Relaxed structures: PbSnS2

Biaxial strain was applied to PbSnS2 in the (010) plane. Positive strain is tensile. Indices refer to the conventional cell of the ordered crystal (Cm). On the cubic axes of the simpler crystal in which Sn and Pb aren't told apart, (010) is of the type {110}. The atoms and the rest of the lattice relaxed, so that the only stress is the imposed one.

PbSnS2 (Cm), relaxed in PBEsol (VASP):
{"group": "Cm", "cell": {"a": 21.386, "b": 4.117, "c": 7.134, "beta": 109.48}, "sites": [["Pb", "2a", 0.1651, 0, 0.4974], ["Pb", "2a", 0.1667, 0.5, 0.0009], ["Pb", "2a", 0.335, 0, 0.0012], ["S", "2a", 0.079, 0.5, 0.242], ["S", "2a", 0.08, 0, 0.7511], ["S", "2a", 0.251, 0.5, 0.7457], ["S", "2a", 0.2528, 0, 0.2587], ["S", "2a", 0.4179, 0, 0.7453], ["S", "2a", 0.419, 0.5, 0.2591], ["Sn", "2a", 0.335, 0.5, 0.5014], ["Sn", "2a", 0.499, 0.5, 0.9968], ["Sn", "2a", 0.4994, 0, 0.5005]]}

PbSnS2 (Cm), -1.5% biaxial strain in the (010) plane, relaxed in PBEsol (VASP):
{"group": "Cm", "cell": {"a": 21.065, "b": 4.165, "c": 7.027, "beta": 109.48}, "sites": [["Pb", "2a", 0.1648, 0, 0.4971], ["Pb", "2a", 0.1669, 0.5, 0.0013], ["Pb", "2a", 0.335, 0, 0.0015], ["S", "2a", 0.0787, 0.5, 0.2416], ["S", "2a", 0.0802, 0, 0.7514], ["S", "2a", 0.2511, 0.5, 0.745], ["S", "2a", 0.253, 0, 0.259], ["S", "2a", 0.4178, 0, 0.745], ["S", "2a", 0.4193, 0.5, 0.2589], ["Sn", "2a", 0.3351, 0.5, 0.5017], ["Sn", "2a", 0.4986, 0.5, 0.9968], ["Sn", "2a", 0.4997, 0, 0.501]]}

PbSnS2 (Cm), -3% biaxial strain in the (010) plane, relaxed in PBEsol (VASP):
{"group": "Cm", "cell": {"a": 20.744, "b": 4.22, "c": 6.92, "beta": 109.48}, "sites": [["Pb", "2a", 0.1644, 0, 0.4965], ["Pb", "2a", 0.1672, 0.5, 0.0018], ["Pb", "2a", 0.335, 0, 0.0016], ["S", "2a", 0.0783, 0.5, 0.2405], ["S", "2a", 0.0804, 0, 0.7524], ["S", "2a", 0.251, 0.5, 0.7442], ["S", "2a", 0.2532, 0, 0.2598], ["S", "2a", 0.4177, 0, 0.7444], ["S", "2a", 0.4195, 0.5, 0.2591], ["Sn", "2a", 0, 0.5, 0.5013], ["Sn", "2a", 0.3352, 0.5, 0.5021], ["Sn", "2a", 0.4981, 0.5, 0.9964]]}

PbSnS2 (Cm), -4.5% biaxial strain in the (010) plane, relaxed in PBEsol (VASP):
{"group": "Cm", "cell": {"a": 20.423, "b": 4.275, "c": 6.813, "beta": 109.48}, "sites": [["Pb", "2a", 0.1639, 0, 0.4955], ["Pb", "2a", 0.1676, 0.5, 0.0028], ["Pb", "2a", 0.3351, 0, 0.0017], ["S", "2a", 0.0778, 0.5, 0.2391], ["S", "2a", 0.0808, 0, 0.7539], ["S", "2a", 0.2508, 0.5, 0.7432], ["S", "2a", 0.2535, 0, 0.2609], ["S", "2a", 0.4175, 0, 0.7436], ["S", "2a", 0.4197, 0.5, 0.2597], ["Sn", "2a", 0.0004, 0.5, 0.5018], ["Sn", "2a", 0.3353, 0.5, 0.5025], ["Sn", "2a", 0.4976, 0.5, 0.9954]]}

PbSnS2 (Cm), -4.5% biaxial strain in the (010) plane, other dimensions held, relaxed in PBEsol (VASP):
{"group": "Cm", "cell": {"a": 20.423, "b": 4.118, "c": 6.813, "beta": 109.48}, "sites": [["Pb", "2a", 0.1637, 0, 0.4956], ["Pb", "2a", 0.1677, 0.5, 0.0025], ["Pb", "2a", 0.3352, 0, 0.0018], ["S", "2a", 0.0776, 0.5, 0.2384], ["S", "2a", 0.0803, 0, 0.7533], ["S", "2a", 0.251, 0.5, 0.743], ["S", "2a", 0.2537, 0, 0.2616], ["S", "2a", 0.4177, 0, 0.7437], ["S", "2a", 0.4198, 0.5, 0.2603], ["Sn", "2a", 0.0005, 0.5, 0.5018], ["Sn", "2a", 0.3354, 0.5, 0.5025], ["Sn", "2a", 0.4975, 0.5, 0.9956]]}
